Relaxed structures: TiV3C2Ge2

One point defect at a time was put into TiV3C2Ge2: Ge-on-V antisite (site 2 of 3); V vacancy (site 3 of 3). The perfect cell has 32 atoms. Its lattice was held, and the atoms relaxed.

TiV3C2Ge2 (P3m1), relaxed in PBEsol:
{"group": "P3m1", "cell": {"a": 2.987, "c": 12.288}, "sites": [["C", "1c", "2/3", "1/3", 0.4141], ["C", "1c", "2/3", "1/3", 0.9041], ["Ge", "1a", 0, 0, 0.6586], ["Ge", "1b", "1/3", "2/3", 0.1687], ["Ti", "1a", 0, 0, 0.9996], ["V", "1a", 0, 0, 0.3283], ["V", "1b", "1/3", "2/3", 0.5003], ["V", "1b", "1/3", "2/3", 0.8169]]}

TiV3C2Ge2 (P3m1), relaxed in r2SCAN+D3(BJ)-ATM:
{"group": "P3m1", "cell": {"a": 3.01, "c": 12.211}, "sites": [["C", "1c", "2/3", "1/3", 0.0962], ["C", "1c", "2/3", "1/3", 0.5857], ["Ge", "1a", 0, 0, 0.3415], ["Ge", "1b", "1/3", "2/3", 0.8312], ["Ti", "1a", 0, 0, 0.0002], ["V", "1a", 0, 0, 0.6721], ["V", "1b", "1/3", "2/3", 0.184], ["V", "1b", "1/3", "2/3", 0.4986]]}

A neutral Ge-on-V antisite (site 2 of 3) in TiV3C2Ge2 (P3m1), 32-atom cell, relaxed in r2SCAN:
{"group": "P3m1", "cell": {"a": 6.043, "c": 12.24}, "sites": [["C", "1c", "2/3", "1/3", 0.4134], ["C", "1c", "2/3", "1/3", 0.9066], ["C", "3d", 0.1669, 0.3338, 0.9056], ["C", "3d", 0.1669, 0.3338, 0.4114], ["Ge", "1a", 0, 0, 0.169], ["Ge", "1a", 0, 0, 0.5009], ["Ge", "1b", "1/3", "2/3", 0.6562], ["Ge", "3d", 0.3443, 0.1722, 0.6626], ["Ge", "3d", 0.5004, 0.0009, 0.1677], ["Ti", "1b", "1/3", "2/3", 0.0018], ["Ti", "3d", 0.3322, 0.1661, 0.001], ["V", "1a", 0, 0, 0.8175], ["V", "1b", "1/3", "2/3", 0.3241], ["V", "3d", 0.0009, 0.5005, 0.8208], ["V", "3d", 0.003, 0.5015, 0.4964], ["V", "3d", 0.3337, 0.1669, 0.3255]]}

A neutral Ge-on-V antisite (site 2 of 3) in TiV3C2Ge2 (P3m1), 32-atom cell, relaxed in PBEsol:
{"group": "P3m1", "cell": {"a": 5.973, "c": 12.288}, "sites": [["C", "1c", "2/3", "1/3", 0.4134], ["C", "1c", "2/3", "1/3", 0.9065], ["C", "3d", 0.1668, 0.3335, 0.9059], ["C", "3d", 0.1677, 0.3355, 0.411], ["Ge", "1a", 0, 0, 0.1685], ["Ge", "1a", 0, 0, 0.5018], ["Ge", "1b", "1/3", "2/3", 0.6567], ["Ge", "3d", 0.3437, 0.1719, 0.6627], ["Ge", "3d", 0.5007, 0.0014, 0.1676], ["Ti", "1b", "1/3", "2/3", 0.0018], ["Ti", "3d", 0.3324, 0.1662, 0.0009], ["V", "1a", 0, 0, 0.8174], ["V", "1b", "1/3", "2/3", 0.3234], ["V", "3d", 0.0012, 0.5006, 0.821], ["V", "3d", 0.0035, 0.5017, 0.4962], ["V", "3d", 0.3337, 0.1668, 0.3257]]}

A neutral Ge-on-V antisite (site 2 of 3) in TiV3C2Ge2 (P3m1), 32-atom cell, relaxed in r2SCAN+D3(BJ)-ATM:
{"group": "P3m1", "cell": {"a": 6.02, "c": 12.211}, "sites": [["C", "1c", "2/3", "1/3", 0.4135], ["C", "1c", "2/3", "1/3", 0.9065], ["C", "3d", 0.1669, 0.3337, 0.9055], ["C", "3d", 0.1669, 0.3338, 0.4114], ["Ge", "1a", 0, 0, 0.169], ["Ge", "1a", 0, 0, 0.501], ["Ge", "1b", "1/3", "2/3", 0.6562], ["Ge", "3d", 0.3438, 0.1719, 0.6625], ["Ge", "3d", 0.5004, 0.0008, 0.1677], ["Ti", "1b", "1/3", "2/3", 0.002], ["Ti", "3d", 0.3323, 0.1661, 0.0013], ["V", "1a", 0, 0, 0.8172], ["V", "1b", "1/3", "2/3", 0.3241], ["V", "3d", 0.001, 0.5005, 0.8204], ["V", "3d", 0.0029, 0.5015, 0.4969], ["V", "3d", 0.3337, 0.1669, 0.3253]]}

A neutral V vacancy (site 3 of 3) in TiV3C2Ge2 (P3m1), 32-atom cell, relaxed in r2SCAN:
{"group": "P3m1", "cell": {"a": 6.043, "c": 12.24}, "sites": [["C", "1c", "2/3", "1/3", 0.4133], ["C", "1c", "2/3", "1/3", 0.9006], ["C", "3d", 0.1676, 0.3353, 0.4135], ["C", "3d", 0.1726, 0.3451, 0.9055], ["Ge", "1a", 0, 0, 0.1676], ["Ge", "1b", "1/3", "2/3", 0.661], ["Ge", "3d", 0.3228, 0.1614, 0.6612], ["Ge", "3d", 0.5037, 0.0075, 0.1679], ["Ti", "1b", "1/3", "2/3", 0.0078], ["Ti", "3d", 0.3272, 0.1636, 0.9947], ["V", "1a", 0, 0, 0.501], ["V", "1b", "1/3", "2/3", 0.3247], ["V", "3d", 0.0079, 0.504, 0.8199], ["V", "3d", 0.3333, 0.1666, 0.3283], ["V", "3d", 0.5004, 0.0008, 0.4988]]}

A neutral V vacancy (site 3 of 3) in TiV3C2Ge2 (P3m1), 32-atom cell, relaxed in PBEsol:
{"group": "P3m1", "cell": {"a": 5.973, "c": 12.288}, "sites": [["C", "1c", "2/3", "1/3", 0.4135], ["C", "1c", "2/3", "1/3", 0.901], ["C", "3d", 0.1675, 0.3349, 0.4135], ["C", "3d", 0.1706, 0.3411, 0.9045], ["Ge", "1a", 0, 0, 0.1674], ["Ge", "1b", "1/3", "2/3", 0.661], ["Ge", "3d", 0.3232, 0.1616, 0.6619], ["Ge", "3d", 0.5029, 0.0059, 0.1675], ["Ti", "1b", "1/3", "2/3", 0.0062], ["Ti", "3d", 0.3284, 0.1642, 0.9952], ["V", "1a", 0, 0, 0.5008], ["V", "1b", "1/3", "2/3", 0.3252], ["V", "3d", 0.0076, 0.5038, 0.8205], ["V", "3d", 0.3331, 0.1666, 0.3282], ["V", "3d", 0.5002, 0.0004, 0.4988]]}

A neutral V vacancy (site 3 of 3) in TiV3C2Ge2 (P3m1), 32-atom cell, relaxed in r2SCAN+D3(BJ)-ATM:
{"group": "P3m1", "cell": {"a": 6.02, "c": 12.211}, "sites": [["C", "1c", "2/3", "1/3", 0.4134], ["C", "1c", "2/3", "1/3", 0.9006], ["C", "3d", 0.1677, 0.3354, 0.4135], ["C", "3d", 0.1722, 0.3444, 0.9052], ["Ge", "1a", 0, 0, 0.1676], ["Ge", "1b", "1/3", "2/3", 0.6609], ["Ge", "3d", 0.3222, 0.1611, 0.6614], ["Ge", "3d", 0.5037, 0.0073, 0.1678], ["Ti", "1b", "1/3", "2/3", 0.0077], ["Ti", "3d", 0.3273, 0.1637, 0.995], ["V", "1a", 0, 0, 0.5013], ["V", "1b", "1/3", "2/3", 0.3244], ["V", "3d", 0.0077, 0.5039, 0.8196], ["V", "3d", 0.3332, 0.1666, 0.328], ["V", "3d", 0.5005, 0.0009, 0.4993]]}
